ZrNbSn2Te4Se4 (Pm)

ZrNbSn2Te4Se4 was modelled from ZrNbSn2S8 (Pm; itself made from SnS2 by substitution) by replacing S by Te, then replacing 50% of the Te by Se in an ordered pattern.

VASP relaxed the cell in r2SCAN+D3(BJ), with PBE PAW potentials (Se, Zr_sv, Nb_sv, Sn_d, Te), a 450 eV cutoff, Gaussian smearing of 0.1 eV. That geometry also served for BEEF-vdW (VASP). A copy was also relaxed with rev-vdW-DF2 (VASP).

Computing times, on virtual CPUs of a shared Intel Xeon server
Method | k-points | One run
r2SCAN+D3(BJ) (VASP) | 5×9×3 | not given
r2SCAN+D3(BJ) (GPAW) | 5×9×3 | 8.6 min on 8 CPUs
rev-vdW-DF2 (VASP) | 5×9×3 | not given
BEEF-vdW (VASP) | 5×9×3 | not given
One run is the wall time to compute the 12-atom cell from scratch, at fixed geometry with those k-points, plus any analysis of its bands, orbitals and charges, which differs between methods.

BEEF-vdW is a GGA with nonlocal correlation for dispersion forces, fitted with surface chemistry in mind. The density of states is a broadened average over interpolated bands, and can be 20% or more from the value at the Fermi level itself.

The crystal is monoclinic (Pm). Its primitive cell in extended XYZ format, in Å:
12
Lattice="6.9949 0 0.0352 0 3.7951 0 0.0571 0 13.0483" pbc="T T T"
Se 1.155 1.898 9.672
Se 6.046 1.898 3.09
Se 3.267 1.898 0.13
Se 3.449 1.898 6.655
Te 2.456 0 3.463
Te 0.289 0 12.956
Te 7.011 0 6.351
Te 4.602 0 10.018
Zr 2.308 0 8.188
Nb 1.197 1.898 1.824
Sn 5.782 1.898 8.172
Sn 4.721 0 1.458

Property | Method and value
Formation energy (eV/atom) | r2SCAN+D3(BJ) gives −0.610, rev-vdW-DF2 gives −0.512
Volume per atom (Å³) | r2SCAN+D3(BJ) gives 28.86, rev-vdW-DF2 gives 28.53
Density of states within 0.4 eV of E_F (states/eV per atom) | r2SCAN+D3(BJ) gives 0.34, rev-vdW-DF2 gives 0.44, BEEF-vdW gives 0.40

It has no band gap in r2SCAN+D3(BJ).